Relaxed structures: PbSi4O9

In PbSi4O9, every Pb atom was replaced by Sr, Sn or Ba. Each began in the structure of PbSi4O9, and the atoms and the lattice relaxed within its symmetry.

PbSi4O9 (C2), relaxed in SCAN+rVV10 (VASP):
{"group": "C2", "cell": {"a": 7.027, "b": 11.066, "c": 4.345, "beta": 114.08}, "sites": [["O", "2a", 0, 0.2509, 0], ["O", "4c", 0.1119, 0.8097, 0.8411], ["O", "4c", 0.118, 0.5779, 0.8467], ["O", "4c", 0.1822, 0.4195, 0.4661], ["O", "4c", 0.2254, 0.6904, 0.3873], ["Pb", "2a", 0, 0.0011, 0], ["Si", "2a", 0, 0.69, 0], ["Si", "2b", 0, 0.5047, 0.5], ["Si", "4c", 0.2161, 0.2885, 0.3159]]}

PbSi4O9 (C2), relaxed in HISS (our DFT code):
{"group": "C2", "cell": {"a": 7.03, "b": 11.064, "c": 4.336, "beta": 114.07}, "sites": [["O", "2a", 0, 0.2514, 0], ["O", "4c", 0.1132, 0.8095, 0.842], ["O", "4c", 0.1163, 0.5782, 0.8447], ["O", "4c", 0.1806, 0.419, 0.4656], ["O", "4c", 0.2229, 0.6919, 0.3867], ["Pb", "2a", 0, 0.9978, 0], ["Si", "2a", 0, 0.6899, 0], ["Si", "2b", 0, 0.5048, 0.5], ["Si", "4c", 0.2157, 0.2886, 0.3149]]}

SrSi4O9 (C2), relaxed in HSE06 (our DFT code):
{"group": "C2", "cell": {"a": 6.989, "b": 11.02, "c": 4.369, "beta": 114.58}, "sites": [["O", "2a", 0, 0.2461, 0], ["O", "4c", 0.1112, 0.8096, 0.8412], ["O", "4c", 0.121, 0.5772, 0.8487], ["O", "4c", 0.1836, 0.4197, 0.4657], ["O", "4c", 0.2279, 0.6887, 0.3901], ["Si", "2a", 0, 0.6908, 0], ["Si", "2b", 0, 0.5046, 0.5], ["Si", "4c", 0.2186, 0.2885, 0.3166], ["Sr", "2a", 0, 0.0098, 0]]}

SrSi4O9 (C2), relaxed in PBEsol (our DFT code):
{"group": "C2", "cell": {"a": 6.985, "b": 11.0, "c": 4.388, "beta": 114.78}, "sites": [["O", "2a", 0, 0.2454, 0], ["O", "4c", 0.1095, 0.8108, 0.8408], ["O", "4c", 0.1238, 0.577, 0.8521], ["O", "4c", 0.1862, 0.4205, 0.4686], ["O", "4c", 0.2291, 0.6869, 0.3909], ["Si", "2a", 0, 0.6906, 0], ["Si", "2b", 0, 0.5053, 0.5], ["Si", "4c", 0.2199, 0.2884, 0.3178], ["Sr", "2a", 0, 0.0101, 0]]}

SrSi4O9 (C2), relaxed in r2SCAN+rVV10 (our DFT code):
{"group": "C2", "cell": {"a": 6.966, "b": 10.998, "c": 4.359, "beta": 114.53}, "sites": [["O", "2a", 0, 0.2465, 0], ["O", "4c", 0.1102, 0.8097, 0.8403], ["O", "4c", 0.1214, 0.5769, 0.8494], ["O", "4c", 0.1852, 0.4201, 0.4672], ["O", "4c", 0.23, 0.6878, 0.3906], ["Si", "2a", 0, 0.6906, 0], ["Si", "2b", 0, 0.5044, 0.5], ["Si", "4c", 0.2187, 0.2885, 0.3174], ["Sr", "2a", 0, 0.011, 0]]}

SrSi4O9 (C2), relaxed in SCAN+rVV10 (VASP):
{"group": "C2", "cell": {"a": 6.967, "b": 10.999, "c": 4.357, "beta": 114.52}, "sites": [["O", "2a", 0, 0.2469, 0], ["O", "4c", 0.1102, 0.8095, 0.8402], ["O", "4c", 0.1211, 0.577, 0.8491], ["O", "4c", 0.1848, 0.4199, 0.4672], ["O", "4c", 0.2297, 0.6879, 0.3907], ["Si", "2a", 0, 0.6905, 0], ["Si", "2b", 0, 0.5043, 0.5], ["Si", "4c", 0.2186, 0.2886, 0.3172], ["Sr", "2a", 0, 0.0112, 0]]}

SrSi4O9 (C2), relaxed in HISS (our DFT code):
{"group": "C2", "cell": {"a": 6.963, "b": 10.978, "c": 4.35, "beta": 114.57}, "sites": [["O", "2a", 0, 0.2465, 0], ["O", "4c", 0.1115, 0.8092, 0.8412], ["O", "4c", 0.1202, 0.5773, 0.8477], ["O", "4c", 0.1829, 0.4194, 0.4655], ["O", "4c", 0.2271, 0.6891, 0.3901], ["Si", "2a", 0, 0.6908, 0], ["Si", "2b", 0, 0.5045, 0.5], ["Si", "4c", 0.2185, 0.2885, 0.3163], ["Sr", "2a", 0, 0.0099, 0]]}

SnSi4O9 (C2), relaxed in HSE06 (our DFT code):
{"group": "C2", "cell": {"a": 7.081, "b": 11.109, "c": 4.351, "beta": 114.1}, "sites": [["O", "2a", 0, 0.2547, 0], ["O", "4c", 0.1138, 0.8127, 0.844], ["O", "4c", 0.1163, 0.5789, 0.8458], ["O", "4c", 0.1826, 0.4197, 0.4724], ["O", "4c", 0.2196, 0.6937, 0.3854], ["Si", "2a", 0, 0.6878, 0], ["Si", "2b", 0, 0.5062, 0.5], ["Si", "4c", 0.2143, 0.2895, 0.3144], ["Sn", "2a", 0, 0.9809, 0]]}

SnSi4O9 (C2), relaxed in PBEsol (our DFT code):
{"group": "C2", "cell": {"a": 7.062, "b": 11.06, "c": 4.374, "beta": 114.32}, "sites": [["O", "2a", 0, 0.2525, 0], ["O", "4c", 0.1121, 0.8132, 0.8438], ["O", "4c", 0.1204, 0.5784, 0.8502], ["O", "4c", 0.185, 0.4205, 0.4733], ["O", "4c", 0.2215, 0.6909, 0.387], ["Si", "2a", 0, 0.6886, 0], ["Si", "2b", 0, 0.5069, 0.5], ["Si", "4c", 0.2159, 0.2891, 0.3154], ["Sn", "2a", 0, 0.9864, 0]]}

SnSi4O9 (C2), relaxed in r2SCAN+rVV10 (our DFT code):
{"group": "C2", "cell": {"a": 7.051, "b": 11.061, "c": 4.343, "beta": 114.03}, "sites": [["O", "2a", 0, 0.2545, 0], ["O", "4c", 0.1128, 0.813, 0.8434], ["O", "4c", 0.1177, 0.5785, 0.8471], ["O", "4c", 0.1843, 0.4201, 0.4736], ["O", "4c", 0.2213, 0.6924, 0.3858], ["Si", "2a", 0, 0.688, 0], ["Si", "2b", 0, 0.5061, 0.5], ["Si", "4c", 0.2146, 0.2893, 0.315], ["Sn", "2a", 0, 0.9834, 0]]}

SnSi4O9 (C2), relaxed in SCAN+rVV10 (VASP):
{"group": "C2", "cell": {"a": 7.044, "b": 11.046, "c": 4.344, "beta": 114.02}, "sites": [["O", "2a", 0, 0.2541, 0], ["O", "4c", 0.1128, 0.8128, 0.8435], ["O", "4c", 0.1177, 0.5787, 0.8468], ["O", "4c", 0.1836, 0.4199, 0.4724], ["O", "4c", 0.2212, 0.6923, 0.3859], ["Si", "2a", 0, 0.6882, 0], ["Si", "2b", 0, 0.506, 0.5], ["Si", "4c", 0.2145, 0.2891, 0.3147], ["Sn", "2a", 0, 0.9845, 0]]}

SnSi4O9 (C2), relaxed in HISS (our DFT code):
{"group": "C2", "cell": {"a": 7.059, "b": 11.07, "c": 4.33, "beta": 114.02}, "sites": [["O", "2a", 0, 0.2559, 0], ["O", "4c", 0.1141, 0.8128, 0.8442], ["O", "4c", 0.115, 0.579, 0.8444], ["O", "4c", 0.1822, 0.4193, 0.4732], ["O", "4c", 0.2183, 0.6944, 0.3849], ["Si", "2a", 0, 0.6875, 0], ["Si", "2b", 0, 0.5059, 0.5], ["Si", "4c", 0.2142, 0.2895, 0.3141], ["Sn", "2a", 0, 0.9793, 0]]}

BaSi4O9 (C2), relaxed in HSE06 (our DFT code):
{"group": "C2", "cell": {"a": 7.086, "b": 11.302, "c": 4.324, "beta": 113.46}, "sites": [["Ba", "2a", 0, 0.0138, 0], ["O", "2a", 0, 0.2524, 0], ["O", "4c", 0.112, 0.5776, 0.8406], ["O", "4c", 0.1121, 0.8046, 0.8385], ["O", "4c", 0.179, 0.418, 0.4609], ["O", "4c", 0.2297, 0.691, 0.3877], ["Si", "2a", 0, 0.6906, 0], ["Si", "2b", 0, 0.5025, 0.5], ["Si", "4c", 0.2161, 0.2885, 0.3172]]}

BaSi4O9 (C2), relaxed in PBEsol (our DFT code):
{"group": "C2", "cell": {"a": 7.083, "b": 11.288, "c": 4.339, "beta": 113.63}, "sites": [["Ba", "2a", 0, 0.0139, 0], ["O", "2a", 0, 0.2517, 0], ["O", "4c", 0.1104, 0.8057, 0.8381], ["O", "4c", 0.1145, 0.5775, 0.8437], ["O", "4c", 0.1815, 0.4188, 0.4633], ["O", "4c", 0.231, 0.6894, 0.388], ["Si", "2a", 0, 0.6905, 0], ["Si", "2b", 0, 0.503, 0.5], ["Si", "4c", 0.2172, 0.2884, 0.3184]]}

BaSi4O9 (C2), relaxed in r2SCAN+rVV10 (our DFT code):
{"group": "C2", "cell": {"a": 7.064, "b": 11.29, "c": 4.308, "beta": 113.27}, "sites": [["Ba", "2a", 0, 0.015, 0], ["O", "2a", 0, 0.2532, 0], ["O", "4c", 0.1109, 0.8045, 0.8373], ["O", "4c", 0.1121, 0.5775, 0.8408], ["O", "4c", 0.1805, 0.4184, 0.462], ["O", "4c", 0.2321, 0.6901, 0.3879], ["Si", "2a", 0, 0.6904, 0], ["Si", "2b", 0, 0.5023, 0.5], ["Si", "4c", 0.216, 0.2884, 0.3181]]}

BaSi4O9 (C2), relaxed in SCAN+rVV10 (VASP):
{"group": "C2", "cell": {"a": 7.06, "b": 11.282, "c": 4.307, "beta": 113.27}, "sites": [["Ba", "2a", 0, 0.0148, 0], ["O", "2a", 0, 0.2533, 0], ["O", "4c", 0.111, 0.8044, 0.8372], ["O", "4c", 0.112, 0.5776, 0.8407], ["O", "4c", 0.1801, 0.4183, 0.4619], ["O", "4c", 0.2319, 0.6902, 0.3878], ["Si", "2a", 0, 0.6903, 0], ["Si", "2b", 0, 0.5024, 0.5], ["Si", "4c", 0.2159, 0.2884, 0.3179]]}

BaSi4O9 (C2), relaxed in HISS (our DFT code):
{"group": "C2", "cell": {"a": 7.06, "b": 11.261, "c": 4.305, "beta": 113.43}, "sites": [["Ba", "2a", 0, 0.014, 0], ["O", "2a", 0, 0.2529, 0], ["O", "4c", 0.111, 0.5777, 0.8396], ["O", "4c", 0.1123, 0.8041, 0.8384], ["O", "4c", 0.1784, 0.4177, 0.4609], ["O", "4c", 0.2291, 0.6913, 0.3878], ["Si", "2a", 0, 0.6905, 0], ["Si", "2b", 0, 0.5024, 0.5], ["Si", "4c", 0.216, 0.2885, 0.3171]]}

BaSi4O9 (C2), held on the lattice of PbSi4O9, relaxed in HSE06 (our DFT code):
{"group": "C2", "cell": {"a": 7.058, "b": 11.111, "c": 4.355, "beta": 114.12}, "sites": [["Ba", "2a", 0, 0.0148, 0], ["O", "2a", 0, 0.2533, 0], ["O", "4c", 0.1111, 0.8053, 0.8379], ["O", "4c", 0.1132, 0.5769, 0.8435], ["O", "4c", 0.1813, 0.4188, 0.464], ["O", "4c", 0.2305, 0.6893, 0.3897], ["Si", "2a", 0, 0.6899, 0], ["Si", "2b", 0, 0.5029, 0.5], ["Si", "4c", 0.218, 0.2886, 0.3179]]}

BaSi4O9 (C2), held on the lattice of PbSi4O9, relaxed in PBEsol (our DFT code):
{"group": "C2", "cell": {"a": 7.051, "b": 11.09, "c": 4.374, "beta": 114.32}, "sites": [["Ba", "2a", 0, 0.0151, 0], ["O", "2a", 0, 0.2529, 0], ["O", "4c", 0.1091, 0.8064, 0.8371], ["O", "4c", 0.1158, 0.5768, 0.8467], ["O", "4c", 0.184, 0.4196, 0.4666], ["O", "4c", 0.2321, 0.6875, 0.3902], ["Si", "2a", 0, 0.6898, 0], ["Si", "2b", 0, 0.5034, 0.5], ["Si", "4c", 0.2193, 0.2885, 0.3194]]}

BaSi4O9 (C2), held on the lattice of PbSi4O9, relaxed in r2SCAN+rVV10 (our DFT code):
{"group": "C2", "cell": {"a": 7.027, "b": 11.077, "c": 4.345, "beta": 114.06}, "sites": [["Ba", "2a", 0, 0.016, 0], ["O", "2a", 0, 0.2544, 0], ["O", "4c", 0.1097, 0.8052, 0.8364], ["O", "4c", 0.1134, 0.5767, 0.8441], ["O", "4c", 0.1832, 0.4193, 0.4655], ["O", "4c", 0.2333, 0.6882, 0.3901], ["Si", "2a", 0, 0.6897, 0], ["Si", "2b", 0, 0.5026, 0.5], ["Si", "4c", 0.2182, 0.2886, 0.3192]]}

BaSi4O9 (C2), held on the lattice of PbSi4O9, relaxed in SCAN+rVV10 (VASP):
{"group": "C2", "cell": {"a": 7.026, "b": 11.067, "c": 4.345, "beta": 114.08}, "sites": [["Ba", "2a", 0, 0.016, 0], ["O", "2a", 0, 0.2545, 0], ["O", "4c", 0.1098, 0.8052, 0.8364], ["O", "4c", 0.1133, 0.5768, 0.8439], ["O", "4c", 0.1828, 0.4191, 0.4655], ["O", "4c", 0.2329, 0.6882, 0.3901], ["Si", "2a", 0, 0.6896, 0], ["Si", "2b", 0, 0.5026, 0.5], ["Si", "4c", 0.2181, 0.2886, 0.3189]]}

BaSi4O9 (C2), held on the lattice of PbSi4O9, relaxed in HISS (our DFT code):
{"group": "C2", "cell": {"a": 7.03, "b": 11.063, "c": 4.336, "beta": 114.07}, "sites": [["Ba", "2a", 0, 0.015, 0], ["O", "2a", 0, 0.2539, 0], ["O", "4c", 0.1112, 0.8048, 0.8377], ["O", "4c", 0.1123, 0.577, 0.8425], ["O", "4c", 0.1808, 0.4185, 0.464], ["O", "4c", 0.23, 0.6895, 0.3899], ["Si", "2a", 0, 0.6899, 0], ["Si", "2b", 0, 0.5028, 0.5], ["Si", "4c", 0.2178, 0.2887, 0.3178]]}
